Crystal record: PdIrSi (P-62m)

This crystal was derived from PdNiSi (P-62m) by replacing Ni by Ir.

Method
PBE: plane-wave DFT (Quantum ESPRESSO), gave the structure
PET-OMat-S: machine-learned potential, relaxed for itself
PBEsol: plane-wave DFT (VASP), relaxed for itself

Computing times, on virtual CPUs of a shared server
Method | k-points | One run
PBE (Quantum ESPRESSO) | 6×6×10 | 1.9 min on 4 CPUs
PBEsol (VASP) | 6×6×10 | not given
r2SCAN+rVV10 (VASP) | 6×6×10 | not given
PET-OMat-S | n/a | under 1 s on 1 CPU
One run is the wall time to compute the 9-atom cell from scratch, at fixed geometry with those k-points, plus any analysis of its bands, orbitals and charges, which differs between methods.

The density of states is a broadened average over interpolated bands, and can be 20% or more from the value at the Fermi level itself.

Structure
The crystal is hexagonal (P-62m). Its primitive cell in extended XYZ format, in Å:
9
Lattice="0 -5.4701 3.1581 0 5.4701 3.1581 -3.7616 0 0" pbc="T T T"
Si 0 -1.823 3.158
Si 0 1.823 3.158
Si -1.881 0 0
Ir 0 0 4.655
Ir 0 -1.439 0.831
Ir 0 1.439 0.831
Pd -1.881 0 2.524
Pd -1.881 -3.284 1.896
Pd -1.881 3.284 1.896

Properties
Property | Method and value
Formation energy (eV/atom) | PBE gives −0.531, PET-OMat-S gives −0.562, PBEsol gives −0.574
Volume per atom (Å³) | PBE gives 14.44, PET-OMat-S gives 14.45, PBEsol gives 13.99
Bulk modulus (GPa) | PET-OMat-S gives 211
Density of states at E_F (states/eV per atom) | PBE gives 0.64, PBEsol gives 0.65

It has no band gap in PBE, and the states at the Fermi level are mainly Ir d and Pd d.

Stability
At 0 K, PET-OMat-S finds no imaginary vibration in a supercell of 72 atoms.